Computed properties of Fe12Mn3Ni (Pm-3m)

This crystal was derived from Fe3Co (Fm-3m) by replacing 25% of the Co by Ni in an ordered pattern, then replacing Co by Mn.

Our DFT code relaxed the cell in r2SCAN, with our DFT code's soft PAW datasets, plane waves to 500 eV, Gaussian smearing of 0.1 eV. That geometry also served for the hybrid HSE06 (our DFT code). A copy was also relaxed with PBEsol (our DFT code).

Computing times, on virtual CPUs of a shared AMD EPYC server
Method | k-points | One run
r2SCAN (our DFT code) | 6×6×6 | 2.8 min on 1 CPU
r2SCAN (VASP) | 6×6×6 | not given
PBEsol (our DFT code) | 6×6×6 | 1.7 min on 1 CPU
HSE06 (our DFT code) | 6×6×6 | 4 min on 16 CPUs
PBEsol+DMFT (w2dynamics) | 8×8×8 | not given
One run is the wall time to compute the 16-atom cell from scratch, at fixed geometry with those k-points, plus any analysis of its bands, orbitals and charges, which differs between methods. DMFT's k-points and times are for primitive cells, which can have fewer atoms, and one run covers its bands and all the iterations of its loop.

r2SCAN tends to overstate a metal's moments. The formation energy's elemental references include antiferromagnetic fcc Mn. HSE06 tends to make a metal's bands too wide and its moments too large, so a GGA is often nearer to measurement. The spins were started parallel, and another order may lie lower.

The crystal is cubic (Pm-3m). Its primitive cell in extended XYZ format, in Å:
16
Lattice="-4.1102 4.1102 0 -4.1102 -4.1102 0 0 0 5.8126" pbc="T T T"
Fe 0 0 0
Fe -2.055 -2.055 2.906
Fe -2.055 2.055 2.906
Fe -4.11 0 0
Fe -2.107 0 1.49
Fe -4.11 -2.003 4.323
Fe -4.11 2.003 4.323
Fe -6.113 0 1.49
Fe -6.113 0 4.323
Fe -4.11 2.003 1.49
Fe -4.11 -2.003 1.49
Fe -2.107 0 4.323
Ni -4.11 0 2.906
Mn -2.055 2.055 0
Mn -2.055 -2.055 0
Mn 0 0 2.906

Method | Formation energy (eV/atom) | Spin moment per atom (μB) | Volume per atom (Å³) | Bulk modulus (GPa)
r2SCAN | 0.060 | 2.76 | 12.27 | n/a
HSE06 | n/a | 2.94 | n/a | n/a
PBEsol | 0.067 | 1.82 | 10.79 | 222

It has no band gap in r2SCAN, and the states at the Fermi level are mainly Fe d. It has none in HSE06 either. The machine-learned potential PET-OMat-S disagrees on the bulk modulus, giving 164 GPa. Dynamical mean-field theory (PBEsol+DMFT in w2dynamics; U = 6.6 eV and J = 0.82 eV on Fe d; U = 6 eV and J = 0.76 eV on Mn d; U = 8.5 eV and J = 0.93 eV on Ni d) describes the paramagnet at 600 K. Such results depend on U and J. The paramagnet is a bad metal, in which d electrons of Fe and Mn scatter too strongly to form quasiparticles, so it has no mass enhancement. It has unscreened d moments of up to 3.0 μB.

At 0 K, PBEsol finds no imaginary vibration at the zone centre. In r2SCAN it is unstable against its elements.